Relaxed structures: Nb2Ru5Co

In Nb2Ru5Co, every Co atom was replaced by Al, Ni or Ir. Each began in the structure of Nb2Ru5Co, and the atoms and the lattice relaxed within its symmetry.

Nb2Ru5Co (Pmmm), relaxed in PBEsol (VASP):
{"group": "Pmmm", "cell": {"a": 3.81, "b": 3.818, "c": 7.611}, "sites": [["Co", "1b", 0.5, 0, 0], ["Nb", "2q", 0, 0, 0.2449], ["Ru", "1d", 0.5, 0, 0.5], ["Ru", "1e", 0, 0.5, 0], ["Ru", "1g", 0, 0.5, 0.5], ["Ru", "2t", 0.5, 0.5, 0.2426]]}

Nb2Ru5Al (Pmmm), relaxed in PBEsol (VASP):
{"group": "Pmmm", "cell": {"a": 3.602, "b": 3.976, "c": 8.059}, "sites": [["Al", "1e", 0, 0.5, 0], ["Nb", "2q", 0, 0, 0.262], ["Ru", "1b", 0.5, 0, 0], ["Ru", "1d", 0.5, 0, 0.5], ["Ru", "1g", 0, 0.5, 0.5], ["Ru", "2t", 0.5, 0.5, 0.2534]]}

Nb2Ru5Ni (Pmmm), relaxed in PBEsol (VASP):
{"group": "Pmmm", "cell": {"a": 3.813, "b": 3.824, "c": 7.615}, "sites": [["Nb", "2q", 0, 0, 0.2484], ["Ni", "1e", 0, 0.5, 0], ["Ru", "1b", 0.5, 0, 0], ["Ru", "1d", 0.5, 0, 0.5], ["Ru", "1g", 0, 0.5, 0.5], ["Ru", "2t", 0.5, 0.5, 0.2432]]}

Nb2Ru5Ir (Pmmm), relaxed in PBEsol (VASP):
{"group": "Pmmm", "cell": {"a": 3.85, "b": 3.855, "c": 7.72}, "sites": [["Ir", "1b", 0.5, 0, 0], ["Nb", "2q", 0, 0, 0.2518], ["Ru", "1d", 0.5, 0, 0.5], ["Ru", "1e", 0, 0.5, 0], ["Ru", "1g", 0, 0.5, 0.5], ["Ru", "2t", 0.5, 0.5, 0.2502]]}

Nb2Ru5Al (Pmmm), held on the lattice of Nb2Ru5Co, relaxed in r2SCAN (VASP):
{"group": "Pmmm", "cell": {"a": 3.833, "b": 3.84, "c": 7.66}, "sites": [["Al", "1b", 0.5, 0, 0], ["Nb", "2q", 0, 0, 0.2618], ["Ru", "1d", 0.5, 0, 0.5], ["Ru", "1e", 0, 0.5, 0], ["Ru", "1g", 0, 0.5, 0.5], ["Ru", "2t", 0.5, 0.5, 0.2494]]}

Nb2Ru5Al (Pmmm), held on the lattice of Nb2Ru5Co, relaxed in PBEsol (VASP):
{"group": "Pmmm", "cell": {"a": 3.81, "b": 3.818, "c": 7.611}, "sites": [["Al", "1b", 0.5, 0, 0], ["Nb", "2q", 0, 0, 0.2615], ["Ru", "1d", 0.5, 0, 0.5], ["Ru", "1e", 0, 0.5, 0], ["Ru", "1g", 0, 0.5, 0.5], ["Ru", "2t", 0.5, 0.5, 0.2498]]}
